Computed properties of Cu2SnSiS4 (I-42m)

This crystal was modelled from Cu2CoSiS4 (I-42m) by replacing Co by Sn.

Structure relaxed by r2SCAN in our DFT code. Relaxed separately: the hybrid HSE06 (our DFT code) and PBEsol (our DFT code).

Computing times, on virtual CPUs of a shared AMD EPYC server
Method | k-points | One run
r2SCAN (our DFT code) | 11×11×11 | 3.4 min on 1 CPU
PBEsol (our DFT code) | 11×11×11 | 2.3 min on 1 CPU
rMS-RPBEl (VASP) | 11×11×11 | not given
r2SCAN (our DFT code, second run) | 11×11×11 | 86 s on 1 CPU
HSE06 (our DFT code) | 10×10×10 | 82 s on 16 CPUs
HISS (our DFT code) | 10×10×10 | 77 s on 16 CPUs
HSE06 (VASP) | 6×6×6 | not given
One run is the wall time to compute the 8-atom cell from scratch, at fixed geometry with those k-points, plus any analysis of its bands, orbitals and charges, which differs between methods.

The cell's proportions changed by 35% as it relaxed. A machine-learned potential finds that this structure, once disturbed, distorts and gains at least 8 meV per atom. The formation energy's elemental references include the S8 molecule.

Band gap (eV): r2SCAN gives 0.56, HSE06 gives 1.21, PBEsol gives 0.41
Formation energy (eV/atom): r2SCAN gives −0.483, HSE06 gives −0.491, PBEsol gives −0.432
Volume per atom (Å³): r2SCAN gives 20.00, HSE06 gives 20.22, PBEsol gives 19.33
Harmonic-mean electron mass (m_e): r2SCAN gives 0.553, HSE06 gives 0.567, PBEsol gives 0.838
Harmonic-mean hole mass (m_e): r2SCAN gives 0.51, HSE06 gives 0.43, PBEsol gives 0.48

In r2SCAN the gap is indirect; the valence edge is mainly S p and Cu d.

At 0 K, r2SCAN finds no imaginary vibration at the zone centre, though PBEsol finds a vibration that is very soft or unstable.

The crystal is tetragonal (I-42m). Its primitive cell in JSON:
{"lattice_angstrom": [[-2.9608, 2.9608, 4.5627], [2.9608, -2.9608, 4.5627], [2.9608, 2.9608, -4.5627]], "species": ["Si", "S", "S", "S", "S", "Sn", "Cu", "Cu"], "fractional": [[0.5, 0.5, 0.0], [0.1557, 0.5602, 0.0], [0.4398, 0.4398, 0.5955], [0.5602, 0.1557, 0.0], [0.8443, 0.8443, 0.4045], [0.0, 0.0, 0.0], [0.25, 0.75, 0.5], [0.75, 0.25, 0.5]]}